Relaxed structures: HgSiN2

Biaxial strain was applied to HgSiN2 in the (11-20) plane. Positive strain is tensile. Indices refer to the conventional cell of the ordered crystal (P3m1). The atoms and the rest of the lattice relaxed, so that the only stress is the imposed one.

HgSiN2 (P3m1), -2.4% biaxial strain in the (11-20) plane, relaxed in PBE:
{"group": "Cm", "cell": {"a": 5.298, "b": 3.217, "c": 5.815, "beta": 90.0}, "sites": [["Hg", "2a", 0.1607, 0.5, 0.478], ["N", "2a", 0.0131, 0, 0.7018], ["N", "2a", 0.1625, 0.5, 0.0889], ["Si", "2a", 0.4971, 0.5, 0.9814]]}

HgSiN2 (P3m1), -1.2% biaxial strain in the (11-20) plane, relaxed in PBE:
{"group": "Cm", "cell": {"a": 5.363, "b": 3.171, "c": 5.887, "beta": 90.0}, "sites": [["Hg", "2a", 0.1642, 0.5, 0.4781], ["N", "2a", 0.0055, 0, 0.7029], ["N", "2a", 0.165, 0.5, 0.0887], ["Si", "2a", 0.4986, 0.5, 0.9802]]}

HgSiN2 (P3m1), +1.2% biaxial strain in the (11-20) plane, relaxed in PBE:
{"group": "Cm", "cell": {"a": 5.493, "b": 3.103, "c": 6.03, "beta": 90.0}, "sites": [["Hg", "2a", 0.3316, 0, 0.5201], ["N", "2a", 0.0041, 0, 0.2948], ["N", "2a", 0.3323, 0, 0.9131], ["Si", "2a", 0.4986, 0.5, 0.022]]}

HgSiN2 (P3m1), +2.4% biaxial strain in the (11-20) plane, relaxed in PBE:
{"group": "Cm", "cell": {"a": 5.558, "b": 3.075, "c": 6.102, "beta": 90.0}, "sites": [["Hg", "2a", 0.3304, 0, 0.5184], ["N", "2a", 0.0072, 0, 0.2937], ["N", "2a", 0.332, 0, 0.9148], ["Si", "2a", 0.4971, 0.5, 0.0231]]}

HgSiN2 (P3m1), +2.4% biaxial strain in the (11-20) plane, other dimensions held, relaxed in PBE:
{"group": "Cm", "cell": {"a": 5.558, "b": 3.134, "c": 6.102, "beta": 90.0}, "sites": [["Hg", "2a", 0.3314, 0, 0.5171], ["N", "2a", 0.004, 0, 0.2944], ["N", "2a", 0.3328, 0, 0.9152], ["Si", "2a", 0.4984, 0.5, 0.0232]]}
